Crystal record: Cu6Ga2BiSb (P-6m2)

This crystal was derived from Ni6In2BiSb (P-6m2; itself made from Ni3InSb by substitution) by replacing Ni by Cu, then replacing In by Ga.

The geometry is from r2SCAN (VASP, 500 eV cutoff) under symmetry constraints. Values from the machine-learned potential PET-OMAD-S and LDA (GPAW) follow a separate relaxation.

Computing times, on virtual CPUs of a shared Intel Xeon server
Method | k-points | One run
r2SCAN (VASP) | 8×8×3 | not given
LDA (GPAW) | 8×8×3 | 3.7 min on 2 CPUs
PET-OMAD-S | n/a | under 1 s on 1 CPU
One run is the wall time to compute the 10-atom cell from scratch, at fixed geometry with those k-points, plus any analysis of its bands, orbitals and charges, which differs between methods.

A machine-learned potential finds that this structure, once disturbed, distorts and gains at least 135 meV per atom. In a related crystal, the density of states at E_F still moved on a denser k-mesh. Optical values are for the mean permittivity over polarisations, from direct transitions, broadened by 0.1 eV or more, and lack excitons, local fields and phonons. They have a k-mesh of their own (12×12×4), which can leave them a few per cent off. Free electrons have Gaussian fillings of 0.2 eV here, and an assumed damping of 0.1 eV. In tests on known metals, the reflectance of orange or red light was typically 5 points off, but up to 30 in coloured ones such as copper and gold. In tests on known crystals, the index and extinction at 193 nm were typically 0.1 off, and at times 0.6. The density of states is a broadened average over interpolated bands, and can be 20% or more from the value at the Fermi level itself.

Property | Method and value
Formation energy (eV/atom) | r2SCAN gives 0.226, PET-OMAD-S gives 0.181, LDA gives 0.193
Volume per atom (Å³) | r2SCAN gives 16.77, PET-OMAD-S gives 16.47, LDA gives 15.86
Reflectance at 589 nm (%) | r2SCAN gives 76.3
Refractive index at 589 nm | r2SCAN gives 1.86
Extinction coefficient at 193 nm | r2SCAN gives 2.16
Density of states at E_F (states/eV per atom) | r2SCAN gives 0.40, LDA gives 0.40

It has no band gap in r2SCAN.

At 0 K, PET-OMAD-S finds it unstable, with imaginary vibration at the zone centre (down to 52i cm⁻¹). In r2SCAN it is unstable against its elements.

Hexagonal, P-6m2 (No. 187), with a = 4.376 Å, c = 10.110 Å
Cu 2g (0, 0, 0.1355), 1e (2/3, 1/3, 0), 2g (0, 0, 0.3723), 1f (2/3, 1/3, 1/2)
Ga 2i (2/3, 1/3, 0.2505)
Sb 1d (1/3, 2/3, 1/2)
Bi 1c (1/3, 2/3, 0)